Relaxed structures from a DFT study of interstitial Zn in Si2ON2 (Cmc21)

They can include metastable forms and reference structures, such as a clean host or a free molecule. Learned potentials proposed many of the starting structures, and made any amorphous part.

A periodic cell (N64O32Si64Zn, charge -2), relaxed in r2SCAN:
161
Lattice="-8.8846 0 9.712 8.8846 0 9.712 -8.8846 11.0019 0" pbc="T T T"
Si -2.891 3.58 0.007
N -6.477 7.526 0.744
Si -2.878 1.921 2.431
Si -1.579 4.677 2.436
Si -6.062 7.39 2.397
Si -7.297 10.173 2.43
O -4.462 7.125 2.631
O -8.885 9.898 2.636
N -1.958 0.68 3.191
N 1.958 0.679 3.192
N -2.498 3.428 3.186
N -6.865 6.131 3.238
N -6.422 8.907 3.189
Si -6.022 3.582 4.835
Si -1.575 0.825 4.86
Si 1.576 0.824 4.86
Si -2.869 3.581 4.863
Si -7.305 6.307 4.865
Si -1.579 6.328 4.865
Si -11.731 9.056 4.852
Si -6.038 9.056 4.852
Si -2.892 9.066 4.851
O 0 1.149 5.094
O -4.445 3.892 5.1
O -8.884 6.628 5.103
O -4.466 9.388 5.084
N -6.392 2.072 5.606
N -2.498 2.065 5.613
N 2.499 2.065 5.613
N -6.94 4.803 5.634
N -1.949 4.818 5.608
N -6.397 7.56 5.629
N -2.503 7.571 5.615
N -10.82 10.312 5.611
N -6.949 10.312 5.612
Si -1.605 10.188 7.247
Si -6.01 1.927 7.277
Si -2.863 1.934 7.29
Si 2.863 1.934 7.291
Si -7.31 4.666 7.298
Si -1.561 4.697 7.3
Si 1.561 4.696 7.3
Si -11.77 7.417 7.29
Si -5.999 7.416 7.29
Si -2.832 7.382 7.316
Si -10.458 10.166 7.286
Si -7.311 10.166 7.286
O 0 4.262 7.447
O -4.439 1.594 7.52
O 4.439 1.594 7.52
O -4.431 7.1 7.534
O -8.885 9.841 7.536
O -8.885 4.345 7.555
N -6.936 0.685 8.034
N -1.943 0.677 8.033
N 1.943 0.676 8.034
N -6.378 3.428 8.048
N -2.501 3.437 8.036
N 2.5 3.436 8.037
N -10.834 6.179 8.048
N -6.935 6.178 8.049
N -11.386 8.928 8.041
N -6.383 8.928 8.041
N -2.506 8.945 8.02
N -1.902 6.178 8.054
N 1.903 6.177 8.054
Zn 0.001 8.609 9.44
Si -7.296 0.82 9.712
Si -1.58 0.824 9.71
Si 1.579 0.824 9.71
Si 7.296 0.821 9.712
Si -5.994 3.58 9.719
Si -2.834 3.608 9.719
Si 2.834 3.608 9.719
Si -10.459 6.319 9.718
Si -7.31 6.318 9.719
Si -14.925 9.012 9.718
Si -2.844 9.013 9.718
Si -11.765 9.064 9.711
Si -6.004 9.064 9.712
Si -1.141 6.307 9.802
Si 1.141 6.306 9.803
O -8.884 1.102 9.951
O 0 1.126 9.955
O -4.426 3.904 9.964
O 4.426 3.903 9.964
O -8.884 6.634 9.961
O -13.341 9.336 9.957
O -4.428 9.336 9.958
N -6.391 2.074 10.471
N -2.508 2.058 10.452
N 2.508 2.058 10.452
N 6.392 2.074 10.471
N -10.837 4.813 10.474
N -6.933 4.812 10.475
N -1.865 4.779 10.466
N 1.866 4.778 10.467
N -2.408 7.526 10.455
N -11.369 7.564 10.468
N -6.4 7.564 10.468
N -15.751 10.342 10.487
N -10.844 10.312 10.461
N -6.926 10.312 10.461
N -2.018 10.342 10.486
O 0 6.407 11.203
Si -6.007 1.921 12.143
Si -2.862 1.942 12.128
Si 2.863 1.941 12.128
Si -7.306 4.676 12.149
Si -1.494 4.692 12.132
Si 1.496 4.69 12.133
Si -11.772 7.42 12.134
Si -5.997 7.42 12.134
Si -2.822 7.39 12.109
Si -10.464 10.17 12.133
Si -7.306 10.17 12.133
Si -1.588 10.174 12.142
O -4.422 7.125 12.343
O -4.436 1.596 12.38
O 4.437 1.595 12.379
O -8.885 4.362 12.384
O -8.885 9.845 12.37
O 0 4.193 12.585
N -1.942 0.684 12.877
N 1.942 0.683 12.877
N -6.387 3.428 12.898
N -2.498 3.44 12.881
N 2.499 3.439 12.882
N -2.019 6.132 12.95
N -10.846 6.184 12.899
N -6.923 6.183 12.9
N -11.388 8.929 12.89
N -6.382 8.929 12.891
N -2.463 8.908 12.9
Si -1.581 0.832 14.549
Si 1.581 0.831 14.549
Si -2.862 3.583 14.546
Si -6.015 3.581 14.575
Si -7.305 6.327 14.578
Si -1.579 6.308 14.576
Si -5.993 9.066 14.563
O 0 1.122 14.799
O -4.439 3.892 14.811
O -8.884 6.655 14.787
O -4.419 9.388 14.796
N -2.492 2.073 15.318
N -6.936 4.817 15.321
N -1.944 4.804 15.345
N -6.381 7.571 15.327
N -2.487 7.561 15.34
N -10.884 10.337 15.299
N -6.886 10.336 15.299
Si -2.875 1.928 16.989
Si -1.575 4.667 17.01
Si -6.052 7.381 17.028
O -8.885 9.917 17.04
Si -7.28 10.187 16.959
O -4.453 7.101 17.246
N -1.948 0.686 17.746
N -6.379 8.944 17.733
N -2.507 3.429 17.76

A periodic cell (N32O16Si32Zn, charge -2), relaxed in r2SCAN:
81
Lattice="8.8846 -5.5009 0 -8.8846 -5.5009 0 0 -5.5009 -9.712" pbc="T T T"
O -0.109 -15.34 -9.68
Si -2.783 -7.5 -9.646
O 0.124 -9.861 -9.519
O -4.421 -12.476 -9.446
O 4.556 -13.256 -9.226
N -2.538 -14.385 -8.965
N 2.359 -14.266 -8.99
N -6.953 -11.557 -8.993
N 2.535 -8.815 -8.983
N -1.866 -11.658 -8.94
N 2.038 -11.588 -8.948
N 6.896 -11.648 -8.946
N -2.222 -8.928 -8.888
Si -5.979 -8.988 -7.383
Si -1.507 -11.796 -7.278
Si 1.626 -11.766 -7.313
Si -2.816 -9.068 -7.281
Si 2.87 -8.994 -7.309
Si 6.019 -9.031 -7.296
Si -1.578 -6.276 -7.299
Si 1.582 -6.215 -7.319
O -4.411 -9.416 -7.13
O 0.01 -6.549 -7.07
O 0.066 -12.131 -7.032
O 4.439 -9.316 -7.014
N 2.581 -12.985 -6.558
N -6.903 -10.22 -6.563
N -2.496 -7.513 -6.575
N 2.48 -7.484 -6.569
N -2.429 -13.048 -6.54
N -1.902 -10.313 -6.521
N 6.941 -10.272 -6.535
N 1.936 -10.234 -6.545
Si 1.55 -10.097 -4.87
Si -2.845 -7.381 -4.893
Si 2.88 -7.357 -4.903
Si 6.059 -7.404 -4.879
Si -5.962 -7.325 -4.886
Si -1.525 -4.638 -4.868
Si 1.637 -4.572 -4.888
Si -1.617 -10.111 -4.836
O 4.472 -7.13 -4.747
O 0.049 -4.271 -4.655
O -0.02 -9.796 -4.587
O -4.407 -6.918 -4.642
N -2.606 -8.902 -4.269
N 1.992 -6.095 -4.15
N -1.908 -11.677 -4.114
N 1.945 -11.612 -4.126
N 2.486 -8.852 -4.128
N 6.436 -8.902 -4.102
N -6.321 -8.835 -4.13
N -1.879 -6.149 -4.126
Si 2.895 -8.997 -2.452
Zn -3.411 -8.822 -2.505
Si 1.638 -6.24 -2.467
Si -1.523 -6.302 -2.434
Si 7.288 -6.304 -2.43
Si -7.307 -6.228 -2.445
Si -2.828 -3.584 -2.433
Si 3.026 -3.47 -2.446
O 4.469 -9.394 -2.259
O -0.009 -12.004 -2.17
O 0.074 -6.591 -2.23
Si 4.726 -5.538 -2.017
N 1.952 -10.217 -1.705
N -6.382 -7.457 -1.686
N 2.576 -7.484 -1.711
N -1.844 -4.757 -1.683
N 1.972 -4.699 -1.747
N -2.293 -10.444 -1.643
N 6.418 -7.594 -1.642
N -2.467 -7.403 -1.629
O 4.17 -5.721 -0.508
Si 3.116 -7.179 -0.055
Si 7.176 -4.653 -0.059
Si 1.515 -10.024 -0.042
Si -5.994 -7.292 -0.018
Si -2.84 -7.344 -0.017
Si -1.442 -4.675 -0.005
Si 1.702 -4.606 -0.044

A periodic cell (N32O16Si32Zn, charge -3, atomic moments summing to 0.5 μB), relaxed in r2SCAN:
81
Lattice="8.8846 -5.5009 0 -8.8846 -5.5009 0 0 -5.5009 -9.712" pbc="T T T"
Si -2.853 -12.922 -9.71
O -0.02 -15.417 -9.568
O -4.439 -12.625 -9.493
O 4.433 -12.649 -9.539
O 0.008 -9.871 -9.464
N 2.462 -14.461 -8.979
N -6.914 -11.705 -8.991
N -1.961 -11.666 -8.968
N 1.947 -11.724 -9.022
N 2.52 -8.964 -9.02
N -2.483 -8.907 -8.983
N -2.445 -14.405 -8.933
N 6.87 -11.671 -8.938
Si 1.575 -11.856 -7.338
Si -1.577 -11.79 -7.271
Si -6.018 -9.106 -7.312
Si -2.843 -9.104 -7.291
Si 2.9 -9.13 -7.34
Si 6.045 -9.064 -7.28
Si 1.597 -6.364 -7.334
Si -1.621 -6.339 -7.299
O -0.01 -6.646 -7.198
O 0 -12.211 -7.146
O -4.444 -9.427 -7.107
O 4.478 -9.44 -7.097
N 2.474 -13.111 -6.563
N -6.94 -10.36 -6.554
N 2.002 -10.377 -6.62
N -1.904 -10.299 -6.551
N 2.569 -7.588 -6.624
N -2.502 -13.062 -6.544
N 6.955 -10.326 -6.528
N -2.562 -7.558 -6.547
Zn 0.003 -8.083 -5.154
Si 1.293 -10.176 -4.955
Si 2.803 -7.544 -4.893
Si -6.068 -7.412 -4.877
Si 6.006 -7.403 -4.862
Si 1.59 -4.721 -4.873
Si -2.904 -7.506 -4.841
Si -1.601 -4.701 -4.848
Si -1.227 -10.095 -4.725
O 4.4 -7.213 -4.661
O -4.49 -7.1 -4.657
O 0.001 -4.461 -4.622
N -1.941 -11.7 -4.178
N 1.84 -11.728 -4.145
N 2.541 -9.073 -4.128
N -6.413 -8.951 -4.133
N -2.663 -9.01 -4.076
N 6.402 -8.938 -4.123
N -2.046 -6.184 -4.085
N 2.037 -6.189 -4.097
O -0.365 -10.245 -3.182
Si -1.364 -11.598 -2.551
Si 2.908 -9.141 -2.475
Si 1.57 -6.362 -2.46
Si -7.391 -6.323 -2.47
Si 2.812 -3.574 -2.454
Si -2.954 -9.104 -2.417
Si -1.607 -6.335 -2.435
Si -2.812 -3.504 -2.435
O 4.495 -9.36 -2.16
O -0.017 -6.66 -2.24
O -4.532 -9.369 -2.106
O 0.022 -1.326 -1.97
N 2.033 -10.377 -1.673
N -6.403 -7.567 -1.718
N -2.506 -7.579 -1.666
N 2.468 -7.623 -1.714
N 6.458 -7.51 -1.728
N -1.928 -4.809 -1.686
N 1.899 -4.84 -1.71
N -2.192 -10.373 -1.571
Si 2.864 -7.47 -0.054
Si -2.851 -1.906 -0.087
Si 2.876 -1.943 -0.061
Si -7.316 -4.713 -0.049
Si -1.577 -4.66 -0.009
Si 1.571 -4.701 -0.033
Si 7.255 -4.691 -0.01

A periodic cell (N32O16Si32Zn, charge +2), relaxed in HSE06:
81
Lattice="8.8846 -5.5009 0 -8.8846 -5.5009 0 0 -5.5009 -9.712" pbc="T T T"
Zn 0.002 -12.876 -9.604
O 0.002 -15.053 -9.541
O 0.003 -9.847 -9.477
O -4.468 -12.537 -9.441
O 4.474 -12.536 -9.442
N -2.522 -14.435 -8.958
N 2.527 -14.434 -8.959
N -1.787 -11.783 -9.023
N 1.793 -11.783 -9.023
N -7.014 -11.675 -8.97
N 7.019 -11.675 -8.97
N -2.506 -8.945 -8.963
N 2.512 -8.945 -8.963
Si -1.579 -11.852 -7.254
Si 1.584 -11.852 -7.254
Si -5.987 -9.096 -7.272
Si -2.859 -9.078 -7.28
Si 2.864 -9.078 -7.28
Si 5.992 -9.096 -7.271
Si -1.557 -6.324 -7.273
Si 1.561 -6.324 -7.273
O 0.002 -12.248 -7.102
O -4.423 -9.426 -7.039
O 4.427 -9.427 -7.038
O 0.002 -6.648 -7
N -1.921 -10.332 -6.553
N 1.925 -10.333 -6.553
N -2.53 -13.072 -6.538
N 2.535 -13.072 -6.537
N -6.938 -10.317 -6.528
N 6.943 -10.317 -6.528
N -2.491 -7.569 -6.54
N 2.496 -7.569 -6.54
Si -1.567 -10.183 -4.862
Si 1.572 -10.182 -4.862
Si -5.981 -7.422 -4.851
Si -2.85 -7.423 -4.862
Si 2.855 -7.423 -4.862
Si 5.987 -7.422 -4.851
Si -1.561 -4.661 -4.853
Si 1.566 -4.661 -4.853
O 0.002 -9.866 -4.623
O -4.414 -7.085 -4.602
O 4.42 -7.086 -4.601
O 0.003 -4.315 -4.606
N -1.952 -11.689 -4.112
N 1.956 -11.689 -4.112
N -6.365 -8.936 -4.108
N -2.49 -8.938 -4.114
N 2.495 -8.937 -4.115
N 6.371 -8.936 -4.107
N -1.889 -6.196 -4.098
N 1.895 -6.196 -4.098
Si -2.874 -9.102 -2.451
Si 2.878 -9.102 -2.452
Si -7.314 -6.341 -2.443
Si -1.588 -6.332 -2.426
Si 1.593 -6.333 -2.426
Si 7.319 -6.341 -2.443
Si -2.879 -3.576 -2.437
Si 2.883 -3.576 -2.437
O 0.002 -12.157 -2.191
O -4.437 -9.407 -2.171
O 4.441 -9.408 -2.172
O 0.003 -6.7 -1.981
N -1.938 -10.327 -1.682
N 1.942 -10.327 -1.682
N -6.389 -7.575 -1.673
N -2.492 -7.591 -1.669
N 2.497 -7.592 -1.668
N 6.393 -7.576 -1.673
N -1.949 -4.826 -1.679
N 1.954 -4.827 -1.679
Si -2.938 -7.446 -0.018
Si 2.943 -7.445 -0.018
Si -7.293 -4.656 -0.02
Si 7.297 -4.656 -0.021
Si -1.566 -4.645 -0.023
Si 1.571 -4.645 -0.023
Si -2.835 -1.909 -0.004
Si 2.841 -1.909 -0.004

A periodic cell (N32O16Si32Zn, charge +1, net moment 1 μB), relaxed in HSE06:
81
Lattice="8.8846 -5.5009 0 -8.8846 -5.5009 0 0 -5.5009 -9.712" pbc="T T T"
Si -2.902 -12.942 -9.71
Si 2.893 -12.941 -9.71
Si -7.296 -10.214 -9.702
Si 7.287 -10.213 -9.702
Si -2.873 -7.435 -9.703
Si 2.864 -7.435 -9.703
Zn -0.004 -13.012 -9.647
O -4.452 -12.599 -9.451
O 4.443 -12.599 -9.451
O -0.004 -9.879 -9.473
O -0.004 -15.43 -9.428
N -1.923 -11.706 -8.957
N 1.914 -11.706 -8.956
N -2.491 -14.44 -8.948
N 2.482 -14.44 -8.948
N -6.93 -11.701 -8.936
N 6.921 -11.701 -8.937
N -2.508 -8.943 -8.943
N 2.499 -8.943 -8.943
Si -6.022 -9.089 -7.268
Si -2.882 -9.08 -7.268
Si 2.873 -9.08 -7.268
Si 6.013 -9.089 -7.268
Si -1.575 -6.341 -7.267
Si 1.566 -6.341 -7.267
Si -1.593 -11.824 -7.248
Si 1.583 -11.824 -7.248
O -0.005 -12.15 -7.06
O -4.452 -9.409 -7.037
O 4.442 -9.409 -7.037
O -0.005 -6.669 -7.036
N -2.501 -13.077 -6.517
N 2.491 -13.077 -6.517
N -6.954 -10.325 -6.522
N -1.958 -10.322 -6.513
N 1.949 -10.322 -6.514
N 6.944 -10.325 -6.522
N -2.505 -7.577 -6.515
N 2.496 -7.577 -6.515
Si -1.576 -10.172 -4.84
Si 1.568 -10.172 -4.84
Si -6.017 -7.425 -4.84
Si -2.88 -7.426 -4.847
Si 2.871 -7.426 -4.847
Si 6.008 -7.425 -4.841
Si -1.574 -4.67 -4.85
Si 1.565 -4.67 -4.85
O -0.004 -9.851 -4.61
O -4.448 -7.102 -4.598
O 4.439 -7.102 -4.599
O -0.004 -4.354 -4.594
N -1.948 -11.684 -4.092
N 1.939 -11.684 -4.092
N -6.39 -8.935 -4.092
N -2.498 -8.931 -4.086
N 2.489 -8.931 -4.087
N 6.381 -8.935 -4.092
N -1.954 -6.181 -4.099
N 1.945 -6.181 -4.098
Si -2.873 -9.09 -2.421
Si 2.863 -9.091 -2.421
Si -7.32 -6.341 -2.422
Si -1.599 -6.317 -2.438
Si 1.589 -6.317 -2.437
Si 7.311 -6.34 -2.422
Si -2.883 -3.577 -2.424
Si 2.874 -3.577 -2.424
O -0.005 -12.161 -2.172
O -4.442 -9.398 -2.166
O 4.433 -9.398 -2.166
O -0.005 -6.631 -2.173
N -1.949 -10.331 -1.661
N 1.939 -10.331 -1.661
N -6.393 -7.577 -1.66
N -2.49 -7.576 -1.661
N 2.48 -7.576 -1.661
N 6.384 -7.577 -1.66
N -1.964 -4.824 -1.663
N 1.955 -4.824 -1.663
Si -1.586 -4.659 0.001
Si 1.577 -4.659 0.001

A periodic cell (N32O16Si32Zn), relaxed in HSE06:
81
Lattice="8.8846 -5.5009 0 -8.8846 -5.5009 0 0 -5.5009 -9.712" pbc="T T T"
Si -2.863 -12.934 -9.706
Si 2.854 -12.934 -9.704
Si -7.302 -10.217 -9.684
Si -1.589 -10.175 -9.693
Si 1.581 -10.175 -9.694
Si 7.291 -10.216 -9.684
Si -2.89 -7.442 -9.701
Si 2.881 -7.441 -9.701
O -4.434 -12.662 -9.476
O 4.425 -12.662 -9.475
O -0.004 -9.916 -9.448
O -0.005 -15.688 -9.341
N -2.491 -14.444 -8.939
N 2.481 -14.445 -8.941
N -6.857 -11.691 -8.922
N 6.848 -11.691 -8.923
N -2.052 -11.639 -8.904
N 2.043 -11.639 -8.902
N -2.485 -8.929 -8.933
N 2.476 -8.928 -8.934
Si -1.594 -11.81 -7.257
Si 1.585 -11.811 -7.256
Si -6.028 -9.083 -7.269
Si -2.879 -9.077 -7.265
Si 2.869 -9.076 -7.266
Si 6.018 -9.083 -7.267
Si -1.584 -6.338 -7.276
Si 1.574 -6.339 -7.276
O -0.005 -12.096 -7.057
O -0.005 -6.67 -7.067
O -4.453 -9.39 -7.032
O 4.443 -9.389 -7.033
N -2.474 -13.08 -6.508
N 2.465 -13.081 -6.506
N -6.951 -10.325 -6.522
N -1.965 -10.314 -6.494
N 1.956 -10.314 -6.495
N 6.942 -10.324 -6.521
N -2.503 -7.574 -6.508
N 2.494 -7.574 -6.507
Si -1.582 -4.671 -4.852
Si 1.573 -4.672 -4.853
Si -1.577 -10.159 -4.83
Si 1.568 -10.16 -4.831
Si -6.042 -7.421 -4.839
Si -2.899 -7.424 -4.848
Si 2.89 -7.423 -4.847
Si 6.034 -7.422 -4.84
O -0.004 -9.835 -4.597
O -4.47 -7.118 -4.609
O 4.462 -7.117 -4.611
O -0.004 -4.388 -4.607
N -1.943 -11.673 -4.082
N 1.933 -11.673 -4.08
N -6.416 -8.923 -4.082
N -2.504 -8.922 -4.078
N 2.494 -8.923 -4.079
N 6.406 -8.923 -4.081
N -2.021 -6.156 -4.104
N 2.012 -6.156 -4.103
Si -1.6 -6.308 -2.455
Si 1.592 -6.309 -2.454
Si -2.875 -9.075 -2.409
Si 2.866 -9.075 -2.41
O -0.004 -6.589 -2.41
Si -7.32 -6.329 -2.41
Si 7.31 -6.329 -2.411
Si -2.872 -3.577 -2.416
Si 2.862 -3.576 -2.417
O -0.005 -12.156 -2.166
O -4.448 -9.4 -2.175
O 4.439 -9.4 -2.174
N -1.945 -10.319 -1.651
N 1.936 -10.319 -1.651
N -6.396 -7.572 -1.658
N 6.386 -7.572 -1.658
N -2.514 -7.549 -1.679
N 2.506 -7.55 -1.677
N -1.952 -4.82 -1.654
N 1.944 -4.82 -1.655
Zn -0.004 -7.697 -0.106

A periodic cell (N32O16Si32Zn, charge -1, net moment 1 μB), relaxed in HSE06:
81
Lattice="8.8846 -5.5009 0 -8.8846 -5.5009 0 0 -5.5009 -9.712" pbc="T T T"
Si -1.593 -10.19 -9.709
Si 1.584 -10.191 -9.71
O -4.443 -12.644 -9.5
O 4.435 -12.642 -9.499
O -0.004 -9.896 -9.496
O -0.004 -15.553 -9.445
Zn -0.004 -13.038 -9.052
N -2.489 -14.438 -8.964
N 2.48 -14.439 -8.966
N -6.892 -11.693 -8.953
N 6.883 -11.692 -8.954
N -2.491 -8.933 -8.961
N 2.481 -8.933 -8.963
N -2.02 -11.647 -8.922
N 2.01 -11.647 -8.922
Si -6.034 -9.066 -7.285
Si -2.864 -9.114 -7.289
Si 2.854 -9.114 -7.29
Si 6.024 -9.066 -7.283
Si -1.587 -6.345 -7.294
Si 1.578 -6.347 -7.293
Si -1.31 -11.881 -7.2
Si 1.3 -11.883 -7.2
O -4.455 -9.38 -7.06
O 4.445 -9.38 -7.06
O -0.005 -6.655 -7.089
N -2.429 -13.083 -6.54
N 2.42 -13.084 -6.54
N -6.937 -10.337 -6.542
N -1.919 -10.325 -6.548
N 1.91 -10.327 -6.549
N 6.929 -10.337 -6.54
N -2.493 -7.591 -6.539
N 2.484 -7.592 -6.537
O -0.006 -11.937 -6.103
Si -1.54 -10.18 -4.878
Si 1.53 -10.182 -4.879
Si -6.051 -7.42 -4.885
Si -2.889 -7.443 -4.875
Si 2.88 -7.442 -4.874
Si 6.042 -7.421 -4.886
Si -1.585 -4.681 -4.87
Si 1.576 -4.682 -4.872
O -4.466 -7.133 -4.666
O 4.457 -7.134 -4.665
O -0.004 -4.404 -4.63
O -0.004 -9.763 -4.517
N -1.988 -11.661 -4.089
N 1.977 -11.662 -4.087
N -6.415 -8.927 -4.107
N -2.503 -8.942 -4.115
N 2.493 -8.942 -4.117
N 6.406 -8.927 -4.105
N -1.994 -6.18 -4.115
N 1.985 -6.18 -4.114
Si -1.591 -6.327 -2.451
Si 1.582 -6.328 -2.451
Si -2.873 -9.078 -2.446
Si 2.864 -9.078 -2.448
Si -7.312 -6.328 -2.44
Si 7.302 -6.327 -2.441
Si -2.868 -3.58 -2.441
Si 2.858 -3.58 -2.442
O -0.005 -6.621 -2.286
O -0.005 -12.139 -2.204
O -4.45 -9.392 -2.205
O 4.44 -9.391 -2.206
N -1.963 -10.325 -1.675
N 1.954 -10.325 -1.676
N -6.405 -7.58 -1.677
N -2.502 -7.569 -1.686
N 2.494 -7.57 -1.684
N 6.396 -7.579 -1.678
N -1.959 -4.826 -1.678
N 1.949 -4.826 -1.68
Si -2.863 -7.41 -0.001
Si 2.854 -7.409 0
Si -7.292 -4.707 -0.007
Si 7.284 -4.705 -0.006
Si -2.881 -1.943 -0.009
Si 2.872 -1.943 -0.009

A periodic cell (N32O16Si32Zn, charge -2), relaxed in HSE06:
81
Lattice="8.8846 -5.5009 0 -8.8846 -5.5009 0 0 -5.5009 -9.712" pbc="T T T"
Si 2.909 -12.954 -9.699
Si 1.587 -10.197 -9.71
Si -7.212 -10.145 -9.7
O -4.424 -12.678 -9.588
O 4.472 -12.497 -9.573
O 0.07 -15.335 -9.511
O 0.014 -9.849 -9.496
N -2.429 -14.404 -8.981
N -6.921 -11.69 -8.958
N 1.947 -11.703 -8.975
N 6.978 -11.655 -8.992
N -1.942 -11.649 -8.993
N -2.497 -8.885 -9.01
N 2.495 -8.936 -8.96
N -6.244 -8.96 -8.949
Zn -4.446 -11.367 -7.461
Si 1.597 -11.832 -7.292
Si -1.586 -11.723 -7.302
Si 2.867 -9.066 -7.291
Si -3.198 -8.987 -7.344
Si 6.055 -9.044 -7.314
Si -1.577 -6.316 -7.305
Si 1.59 -6.255 -7.272
Si -5.571 -9.035 -7.166
O -0.012 -12.014 -7.06
O 4.467 -9.301 -7.093
O 0.009 -6.577 -7.055
N 2.539 -13.02 -6.591
N 6.936 -10.294 -6.559
N -2.061 -10.224 -6.573
N -2.542 -7.504 -6.563
N -2.432 -13.046 -6.547
N -6.845 -10.275 -6.542
N 1.989 -10.313 -6.55
N 2.448 -7.575 -6.522
O -4.704 -8.925 -5.637
Si -5.776 -7.61 -4.955
Si 1.614 -10.244 -4.872
Si -1.582 -10.113 -4.925
Si -2.907 -7.403 -4.886
Si 2.852 -7.433 -4.855
Si 6.042 -7.402 -4.878
Si -1.545 -4.67 -4.893
Si 1.62 -4.644 -4.884
O 0.019 -9.906 -4.71
O 4.449 -7.159 -4.661
O 0.024 -4.382 -4.697
O -4.38 -6.877 -4.41
N 2.03 -11.731 -4.155
N -1.971 -11.624 -4.137
N -2.394 -8.861 -4.089
N 2.478 -8.939 -4.107
N 6.447 -8.903 -4.13
N -1.895 -6.17 -4.143
N 1.982 -6.167 -4.095
N -6.556 -8.878 -4.002
Si -2.842 -9.045 -2.461
Si -7.26 -6.337 -2.51
Si -1.536 -6.3 -2.479
Si 7.34 -6.285 -2.479
Si -2.829 -3.55 -2.462
Si 2.888 -9.091 -2.442
Si 1.614 -6.332 -2.428
Si 2.854 -3.568 -2.428
O 0.026 -12.097 -2.263
O 4.48 -9.359 -2.241
O -4.426 -9.346 -2.243
O 0.031 -6.62 -2.203
N 2.01 -10.35 -1.679
N -1.924 -10.292 -1.691
N -6.422 -7.581 -1.658
N 2.503 -7.592 -1.672
N -2.44 -7.546 -1.701
N 6.433 -7.537 -1.722
N -1.916 -4.796 -1.705
N 1.999 -4.843 -1.65
Si -2.82 -7.415 -0.047
Si 7.38 -4.653 -0.027
Si -1.574 -4.619 -0.021
Si -2.847 -1.887 -0.047
Si 2.85 -1.937 -0.019

A periodic cell (N32O16Si32Zn, charge -3, net moment 1 μB), relaxed in HSE06:
81
Lattice="8.8846 -5.5009 0 -8.8846 -5.5009 0 0 -5.5009 -9.712" pbc="T T T"
Si -2.793 -12.903 -9.672
Si 2.844 -12.883 -9.697
Si -7.309 -10.19 -9.703
Si 7.343 -10.218 -9.682
Si -2.864 -7.481 -9.677
Si 2.914 -7.458 -9.696
Si -1.124 -10.165 -9.612
Si 1.152 -10.095 -9.642
O -4.392 -12.65 -9.452
O 4.439 -12.677 -9.438
O 0.02 -15.38 -9.346
N 2.491 -14.428 -8.971
N 1.905 -11.675 -8.971
N 2.457 -8.934 -8.964
N -2.438 -14.437 -8.933
N -6.819 -11.651 -8.926
N -1.86 -11.703 -8.918
N 6.81 -11.652 -8.873
N -2.369 -8.955 -8.942
O 0.034 -10.025 -8.261
Si -1.483 -11.819 -7.258
Si 1.545 -11.782 -7.31
Si -2.773 -9.11 -7.29
Si 2.862 -9.072 -7.317
Si -5.968 -9.041 -7.308
Si 6.042 -9.05 -7.266
Si -1.576 -6.31 -7.254
Si 1.622 -6.29 -7.276
O -4.385 -9.346 -7.098
O 4.455 -9.326 -7.071
O 0.029 -6.541 -7.093
O 0.045 -12.267 -6.865
N 2.546 -13.039 -6.551
N -2.444 -13.07 -6.483
N -6.864 -10.292 -6.51
N 2.058 -10.337 -6.498
N 6.913 -10.321 -6.479
N -2.374 -7.614 -6.489
N 2.475 -7.566 -6.514
N -1.993 -10.377 -6.439
Si 1.65 -10.179 -4.862
Si -5.918 -7.407 -4.892
Si -1.548 -10.241 -4.795
Si -2.752 -7.451 -4.831
Si 2.865 -7.402 -4.849
Si 6.039 -7.409 -4.807
Si -1.562 -4.656 -4.817
Si 1.613 -4.629 -4.843
O -4.333 -7.192 -4.66
O 0.055 -9.977 -4.634
O 4.442 -7.134 -4.641
O 0.026 -4.336 -4.646
N 2.23 -11.595 -4.093
N -6.357 -8.884 -4.092
N 2.457 -8.88 -4.076
N 6.396 -8.933 -4.057
N -1.907 -6.17 -4.07
N 1.986 -6.137 -4.092
N -2.028 -11.664 -3.988
N -2.368 -8.923 -4.045
O 0.116 -12.276 -2.899
Si -7.248 -6.335 -2.498
Si -2.805 -9.079 -2.393
Si 2.853 -9.062 -2.414
Si -1.539 -6.292 -2.376
Si 1.594 -6.269 -2.4
Si -2.864 -3.62 -2.37
Si 2.891 -3.588 -2.4
O 0.033 -6.693 -2.257
Si 7.476 -6.388 -2.303
O -4.395 -9.384 -2.21
O 4.416 -9.443 -2.196
N 1.884 -10.312 -1.683
N 6.33 -7.58 -1.66
N -6.32 -7.537 -1.675
N 2.511 -7.548 -1.669
N 1.944 -4.783 -1.662
N -1.867 -10.311 -1.645
N -2.45 -7.566 -1.641
N -1.922 -4.821 -1.627
Zn -0.024 -2.211 -0.492
